Triclinic Y2AlGa3N6 from first principles

Y2AlGa3N6 was modelled from YAl2N3 (Cmc21) by replacing 75% of the Al by Ga in an ordered pattern.

How was it computed?
The geometry is from PBEsol (VASP, 520 eV cutoff). Single-point runs followed with r2SCAN+rVV10 (VASP). Values from the machine-learned potential PET-OMat-S follow a separate relaxation.

Computing times, on virtual CPUs of a shared server
Method | k-points | One run
PBEsol (VASP) | 5×5×5 | 5.2 min on 2 CPUs
r2SCAN+rVV10 (VASP) | 5×5×5 | 8.5 min on 4 CPUs
PET-OMat-S | n/a | under 1 s on 1 CPU
One run is the wall time to compute the 12-atom cell from scratch, at fixed geometry with those k-points, plus any analysis of its bands, orbitals and charges, which differs between methods.

Where are the atoms?
The crystal is triclinic (P1). Its primitive cell in POSCAR format:
Y2AlGa3N6
1.0
5.1046 -2.9179 0.0007
5.1077 2.9233 0.0035
0.0021 0.0025 5.1928
N Al Ga Y
6 1 3 2
Direct
0.0467 0.3304 0.8498
0.6691 0.9536 0.8607
0.9526 0.6641 0.3625
0.3228 0.0548 0.3618
0.305 0.6942 0.9225
0.7052 0.3031 0.423
0.0067 0.3409 0.4894
0.6593 0.9937 0.4887
0.9925 0.6576 0.9901
0.3376 0.0091 0.9899
0.3115 0.6889 0.4681
0.6911 0.3096 0.9695

What does the calculation predict?
Property | Method and value
Band gap (eV) | PBEsol gives 2.39, r2SCAN+rVV10 gives 2.85
Formation energy (eV/atom) | PBEsol gives −1.081, PET-OMat-S gives −0.999
Volume per atom (Å³) | PBEsol gives 12.91, PET-OMat-S gives 13.30
Bulk modulus (GPa) | PET-OMat-S gives 149
Harmonic-mean electron mass (m_e) | PBEsol gives 0.710
Harmonic-mean hole mass (m_e) | PBEsol gives 1.24

In PBEsol the gap is indirect; the valence edge is mainly N p; the conduction edge is mainly Y d.

What is known of its stability?
At 0 K, PET-OMat-S finds no imaginary vibration in a supercell of 24 atoms.